Orthorhombic BaCo2O3 from first principles

The starting structure is that of SrCu2O3 (Pmmn), with Cu replaced by Co, and Sr replaced by Ba.

Method
VASP relaxed the atoms and the lattice in PBE+U, with PBE PAW potentials (O, Co, Ba_sv_GW), a 520 eV cutoff, Gaussian smearing of 0.05 eV, U = 3.32 eV on Co d and 4×4×2 k-points along the computed cell's own vectors. r2SCAN was run once at that geometry, with no U, from the same starting spins. The spins are collinear and spin–orbit coupling is left out, so no moment has an orbital part. An atom's moment is the part within a sphere round it, so the atoms' moments needn't add up to the cell's. In a test, such moments on V to Ni lay typically 0.2 to 0.4 μB from measured ordered moments. In a test, a search of spin orders like the one below ended with antiparallel spins for three in four known antiferromagnets, and with parallel ones for seven in eight ferromagnets.

Computing times, on virtual CPUs of a shared server
Method | k-points | Work | Runs | Total CPU time
PBE+U (VASP) | 4×4×2 | 1 cell of 24 atoms, relaxed | 12 | 6.2 h
r2SCAN (VASP) | 4×4×2 | 1 cell of 24 atoms, fixed geometry | 1 | 83 min
A total includes any relaxation, mostly from another method's geometry, and further runs for band edges, spin states, other properties or references, whose cells and meshes can differ.

The PBE+U formation energy is against the pure elements, each relaxed by the same method but with no U on Co. It includes the fitted corrections of Wang et al. (2021) that the Materials Project uses: −0.687 eV for each O and −1.638 eV for each Co. In a test on known compounds, such values lay typically 0.05 eV per atom from measured enthalpies, and over 0.18 in one case of ten. It doesn't show whether the crystal is stable against other compounds.

Structure
The crystal is orthorhombic (Cmmm). Its 24-atom cell in fractional coordinates:
a, b, c = 5.838, 5.838, 11.244 Å; α, β, γ = 90°, 90°, 85.49°
O 0.5 0.5 0.5
O 0.25 0.25 0
O 0.75 0.75 0.33
O 0.75 0.75 0.67
O 0 0 0.83
O 0 0 0.17
O 0 0 0.5
O 0.75 0.75 0
O 0.25 0.25 0.33
O 0.25 0.25 0.67
O 0.5 0.5 0.83
O 0.5 0.5 0.17
Co 0.25 0.25 0.8349
Co 0.5 0.5 0.6651
Co 0.25 0.25 0.1651
Co 0.5 0.5 0.3349
Co 0.75 0.75 0.8349
Co 0 0 0.6651
Co 0.75 0.75 0.1651
Co 0 0 0.3349
Ba 0.5 0 0.5
Ba 0.25 0.75 0
Ba 0 0.5 0.5
Ba 0.75 0.25 0

Spin moments in μB, in the same order of atoms:
PBE+U: 0.00 0.00 0.10 −0.10 −0.10 0.10 0.00 0.00 −0.10 0.10 0.10 −0.10 2.56 2.56 −2.56 −2.56 −2.56 −2.56 2.56 2.56 0.00 0.00 0.00 0.00
r2SCAN: 0.00 0.00 0.14 −0.14 −0.14 0.14 0.00 0.00 −0.14 0.14 0.14 −0.14 2.50 2.50 −2.50 −2.50 −2.50 −2.50 2.50 2.50 0.00 0.00 0.00 0.00

Results
Property | Method and value
Net spin moment of the 24-atom cell | PBE+U gives 0.00 μB, r2SCAN gives 0.00 μB
Formation energy | PBE+U gives −1.740 eV/atom
Volume | PBE+U gives 15.92 Å³ per atom

In PBE+U the state given has antiparallel spins that cancel, and a gap at the computed k-points. Its spins started with sizes of 4 μB on Co. The cell was doubled to hold this order. The crystal was first relaxed from a start with parallel spins, and two other patterns of signs were then tried at that geometry. The lower lay 112 meV per atom of Co below the first state, so it was relaxed in its turn and is the one given. The first had parallel spins, with a net moment of 24.00 μB for this cell. An order that wasn't tried may lie lower. The relaxation kept the symmetry of the atoms and their starting spins. Any distortions of under 0.02 Å were then averaged out. The crystal started in the space group Pmmn and ended in Cmmm. That change may belong to this one state at 0 K, and need not be seen in a sample.